Monoclinic In3Ga2Sb5 from first principles

The starting structure is that of InSb (Fm-3m), with 2/5 of the In replaced by Ga in one ordered arrangement.

We optimised the atoms and lattice with plane-wave r2SCAN in VASP, keeping the symmetry. For comparison we relaxed it with PBEsol (VASP) and the machine-learned potential PET-MAD-S 1.6.

Computing times, on virtual CPUs of a shared Intel Xeon server
Method | k-points | One run
r2SCAN (VASP) | 8×8×8 | not given
r2SCAN (GPAW) | 8×8×8 | 41 min on 8 CPUs
PBEsol (VASP) | 8×8×8 | not given
TM (VASP) | 8×8×8 | not given
PET-MAD-S 1.6 | n/a | under 1 s on 1 CPU
One run is the wall time to compute the 10-atom cell from scratch, at fixed geometry with those k-points, plus any analysis of its bands, orbitals and charges, which differs between methods.

A machine-learned potential finds that this structure, once disturbed, distorts and gains at least 19 meV per atom. The density of states is a broadened average over interpolated bands, and can be 20% or more from the value at the Fermi level itself.

The crystal is monoclinic (C2/m). Its primitive cell in POSCAR format:
In3Ga2Sb5
1.0
0 -4.1836 0
-7.041 2.0918 -0.0004
-1.9236 2.0918 -8.9551
Ga In Sb
2 3 5
Direct
0.1954 0.0939 0.2969
0.8046 0.9061 0.7031
0 0.5 0.5
0.599 0.3068 0.8913
0.401 0.6932 0.1087
0.388 0.1808 0.5951
0.2086 0.6227 0.7946
0 0 0
0.7914 0.3773 0.2054
0.612 0.8192 0.4049

At 0 K, PET-MAD-S 1.6 finds a vibration that is very soft or unstable.

Formation energy (eV/atom): r2SCAN gives 0.005, PBEsol gives 0.019, PET-MAD-S 1.6 gives 0.011
Volume per atom (Å³): r2SCAN gives 26.38, PBEsol gives 25.72, PET-MAD-S 1.6 gives 26.23
Bulk modulus (GPa): PET-MAD-S 1.6 gives 53
Density of states at E_F (states/eV per atom): r2SCAN gives 0.57, PBEsol gives 0.57

It has no band gap in r2SCAN.